Computed properties of Pb2CdSn2Te5 (R3m)

Pb2CdSn2Te5 was built from Pb2CdSn2Se5 (R3m; itself made from PbSe by substitution) by replacing Se by Te.

Method
VASP relaxed the cell in HSE06, with PBE PAW potentials (Cd, Sn_d, Te_GW, Pb_d), a 450 eV cutoff, Gaussian smearing of 0.02 eV, 25% exact exchange screened at 0.2 1/Å, and energies, forces and stresses corrected to twice the k-points along each axis by r2SCAN's change. A copy was also relaxed with r2SCAN (VASP) and the machine-learned potential SevenNet-0.

Computing times, on virtual CPUs of a shared Intel Xeon server
Method | k-points | One run
HSE06 (VASP) | 3×3×3 | 5.4 min on 16 CPUs
r2SCAN (VASP) | 7×7×7 | 4.9 min on 4 CPUs
SevenNet-0 | n/a | under 1 s on 1 CPU
One run is the wall time to compute the 10-atom cell from scratch, at fixed geometry with those k-points, plus any analysis of its bands, orbitals and charges, which differs between methods. Semilocal runs correct the energies, forces and stresses of HSE06 (VASP) for a coarse k-mesh, and a single run's time leaves them out.

Spin-orbit coupling is left out of the properties listed below, though the crystal holds Pb and Te. The HSE06 k-mesh is coarse, which can put its gap about 0.1 eV off.

Structure
The crystal is trigonal, R3m (No. 160, hexagonal axes), with a = 4.504 Å, c = 55.199 Å. Its sites are Te 3a (0, 0, 0.2977), 3a (0, 0, 0.8936), 3a (0, 0, 0.5002), 3a (0, 0, 0.1006), 3a (0, 0, 0.7012); Cd 3a (0, 0, 0.2007); Sn 3a (0, 0, 0.8026), 3a (0, 0, 0.4032); Pb 3a (0, 0, 0.0017), 3a (0, 0, 0.5983).

Stability
At 0 K, SevenNet-0 finds no imaginary vibration in a supercell of 40 atoms.

Properties
Property | Method and value
Band gap (eV) | HSE06 gives 0.58, r2SCAN gives 0.32
Formation energy (eV/atom) | HSE06 gives −0.373, r2SCAN gives −0.386, SevenNet-0 gives −0.369
Volume per atom (Å³) | HSE06 gives 32.32, r2SCAN gives 32.48, SevenNet-0 gives 32.91
Bulk modulus (GPa) | SevenNet-0 gives 42

In HSE06 the gap is indirect. GAM in the program VASP disagrees on the volume per atom, giving 39.68 Å³. mBJ in the program VASP has no result, as it failed a test of convergence.